Relaxed structures: AgAs2

Films of AgAs2 were cut with (001), (100) or (110) faces. Each has the bulk's composition, and bare surfaces. The in-plane lattice was held at the bulk's, and all atoms relaxed.

The (001) surface of AgAs2 (P21/c), 11.5 Å film, relaxed in PBEsol:
18
Lattice="6.3369 0 0 0 5.4417 0 0 0 23.7388" pbc="T T F"
As 1.755 4.2 6.52
As 6.26 0.205 6.59
Ag 0.744 2.231 7.85
As 5.046 4.931 8.609
Ag 2.754 3.765 8.885
As 3.781 1.386 9.571
As 0.431 4.03 10.234
As 5.453 2.136 11.18
Ag 2.738 5.307 11.342
Ag 0.138 0.135 12.397
As 3.76 3.306 12.559
As 2.445 1.412 13.505
As 5.432 4.056 14.168
Ag 0.122 1.677 14.854
As 4.167 0.511 15.13
Ag 2.132 3.211 15.888
As 2.953 5.237 17.149
As 1.121 1.241 17.219

The (100) surface of AgAs2 (P21/c), 11.7 Å film, relaxed in PBEsol:
24
Lattice="8.3599 0 0 0 5.4417 0 0 0 22.922" pbc="T T F"
Ag 1.097 2.795 6.871
Ag 5.277 5.367 6.871
As 7.376 1.297 7.035
As 3.197 1.424 7.035
As 4.5 3.264 7.979
As 0.32 4.898 7.979
As 2.182 0.618 9.117
As 6.361 2.103 9.117
As 7.702 3.972 10.016
As 3.522 4.19 10.016
Ag 5.595 0.115 10.564
Ag 1.416 2.606 10.564
Ag 3.545 2.836 12.358
Ag 7.725 5.327 12.358
As 1.439 1.251 12.906
As 5.618 1.469 12.906
As 6.959 3.339 13.805
As 2.779 4.824 13.805
As 4.641 0.544 14.943
As 0.461 2.177 14.943
As 1.764 4.017 15.887
As 5.944 4.145 15.887
Ag 8.044 0.075 16.051
Ag 3.864 2.646 16.051

The (110) surface of AgAs2 (P21/c), 11.9 Å film, relaxed in PBEsol:
36
Lattice="8.3599 0.0089 0 -2.472 7.9786 0 0 0 24.7824" pbc="T T F"
As 1.147 4.972 6.628
As 2.794 0.203 6.685
Ag 1.705 2.491 7.454
As -0.681 6.142 7.552
As 3.871 7.082 8.046
As 4.442 0.604 8.389
Ag 2.704 4.91 8.57
Ag 4.965 2.996 9.117
As 0.179 1.659 9.436
Ag -1.259 6.386 10.114
As 7.226 3.642 10.18
As 4.843 7.611 10.227
As 1.076 7.745 10.544
As 3.026 3.624 10.723
Ag 1.002 5.136 11.028
As 1.928 1.492 11.207
Ag 5.452 0.208 12.172
As 6.337 2.635 12.212
As 4.51 4.228 12.571
Ag 5.396 6.655 12.611
As 0.56 5.362 13.575
Ag 1.485 1.718 13.754
As -0.538 3.23 14.059
As -1.06 7.088 14.239
As 3.622 3.221 14.603
As 3.532 7.23 14.556
Ag 3.747 0.468 14.668
As 2.308 5.195 15.347
Ag 5.883 3.867 15.665
Ag -0.217 1.945 16.212
As 6.406 6.26 16.393
As 4.504 7.76 16.736
As 3.169 0.713 17.23
Ag 0.783 4.363 17.328
As -0.306 6.651 18.098
As 1.34 1.883 18.155
